Relaxed structures: NbMnGe4

Films of NbMnGe4 with (100) faces were cut to different thicknesses. Each has the bulk's composition, and bare surfaces. Indices refer to the conventional cell of the ordered crystal (C2/m). On the tetragonal axes of the simpler crystal in which Mn and Nb aren't told apart, (100) is of the type {001}. The in-plane lattice was held at the bulk's, and all atoms relaxed.

The (100) surface of NbMnGe4 (C2/m), 4.2 Å film, spin-polarized, relaxed in PBE:
6
Lattice="3.383 0 0 0 6.5525 0 0 0 15.7568" pbc="T T F"
Ge 0 0.141 6.562
Ge 0 3.157 6.561
Mn 1.691 1.649 7.878
Nb 1.691 4.925 7.878
Ge 0 0.141 9.195
Ge 0 3.157 9.195

The (100) surface of NbMnGe4 (C2/m), 8.4 Å film, spin-polarized, relaxed in PBE:
12
Lattice="3.383 0 0 0 6.5525 0 0 0 19.9562" pbc="T T F"
Ge 0 0.323 6.572
Ge 0 2.992 6.598
Nb 1.691 4.907 7.767
Mn 1.691 1.671 8.131
Ge 0 0.035 9.199
Ge 0 3.271 9.264
Ge 1.691 4.952 10.692
Ge 1.691 1.636 10.758
Mn 0 0 11.825
Nb 0 3.316 12.189
Ge 1.691 1.347 13.384
Ge 1.691 5.231 13.358

The (100) surface of NbMnGe4 (C2/m), 12.6 Å film, spin-polarized, relaxed in PBE:
18
Lattice="3.383 0 0 0 6.5525 0 0 0 24.1557" pbc="T T F"
Ge 0 0.326 6.536
Ge 0 2.992 6.624
Nb 1.691 4.932 7.793
Mn 1.691 1.651 8.135
Ge 0 0.053 9.187
Ge 0 3.264 9.259
Ge 1.691 5.001 10.692
Ge 1.691 1.565 10.764
Mn 0 0.022 12.078
Nb 0 3.298 12.078
Ge 1.691 5.031 13.391
Ge 1.691 1.595 13.463
Ge 0 3.332 14.897
Ge 0 6.543 14.969
Mn 1.691 4.945 16.02
Nb 1.691 1.664 16.362
Ge 0 3.604 17.531
Ge 0 6.27 17.62

The (100) surface of NbMnGe4 (C2/m), 16.8 Å film, spin-polarized, relaxed in PBE:
24
Lattice="3.383 0 0 0 6.5525 0 0 0 28.3551" pbc="T T F"
Ge 0 0.318 6.539
Ge 0 2.996 6.639
Nb 1.691 4.931 7.812
Mn 1.691 1.651 8.143
Ge 0 0.052 9.188
Ge 0 3.268 9.271
Ge 1.691 5.006 10.694
Ge 1.691 1.555 10.779
Mn 0 0.009 12.116
Nb 0 3.307 12.089
Ge 1.691 1.588 13.448
Ge 1.691 5.021 13.398
Ge 0 3.381 14.907
Ge 0 6.5 14.957
Mn 1.691 4.96 16.239
Nb 1.691 1.662 16.266
Ge 0 3.414 17.576
Ge 0 6.515 17.661
Ge 1.691 1.701 19.084
Ge 1.691 4.917 19.167
Mn 0 3.318 20.212
Nb 0 0.037 20.543
Ge 1.691 1.973 21.716
Ge 1.691 4.65 21.816
